Orthorhombic Ag2GeSiS4 from first principles

The starting structure is a calculated one from the Alexandria database (agm004852080).

How was it computed?
Structure relaxed by r2SCAN in the program VASP. Also run on that structure: the hybrid HSE06 (VASP). Relaxed separately: PBEsol (Quantum ESPRESSO).

Computing times, on virtual CPUs of a shared Intel Xeon server
Method | k-points | One run
r2SCAN (VASP) | 3×4×4 | not given
r2SCAN (GPAW) | 3×4×4 | 14 min on 8 CPUs
PBEsol (Quantum ESPRESSO) | 3×4×4 | not given
LAK (VASP) | 3×4×4 | not given
TASK (VASP) | 3×4×4 | not given
HSE06 (VASP) | 2×2×2 | not given
One run is the wall time to compute the 16-atom cell from scratch, at fixed geometry with those k-points, plus any analysis of its bands, orbitals and charges, which differs between methods.

The formation energy's elemental references include the S8 molecule.

Where are the atoms?
The crystal is orthorhombic (Pmn21). Its primitive cell in POSCAR format:
Ag2GeSiS4
1.0
8.7781 0 0
0 6.5004 0
0 0 6.0885
Si S Ge Ag
2 8 2 4
Direct
0 0.3444 0.0059
0.5 0.6556 0.5059
0 0.6519 0.1369
0.5 0.3481 0.6369
0 0.3602 0.6483
0.5 0.6398 0.1483
0.204 0.1936 0.0926
0.296 0.8064 0.5926
0.796 0.1936 0.0926
0.704 0.8064 0.5926
0 0.7145 0.5368
0.5 0.2855 0.0368
0.2518 0.8044 0.0029
0.2482 0.1956 0.5029
0.7482 0.8044 0.0029
0.7518 0.1956 0.5029

What does the calculation predict?
Property | r2SCAN | HSE06 | PBEsol
Band gap (eV) | 2.02 | 2.54 | 1.48
Formation energy (eV/atom) | −0.404 | n/a | −0.356
Volume per atom (Å³) | 21.71 | n/a | 20.95
Harmonic-mean electron mass (m_e) | 0.643 | n/a | 0.554

In r2SCAN the gap is indirect; the valence edge is mainly S p.

What is known of its stability?
At 0 K, the machine-learned potential PET-OMAD-S finds no imaginary vibration in a supercell of 64 atoms.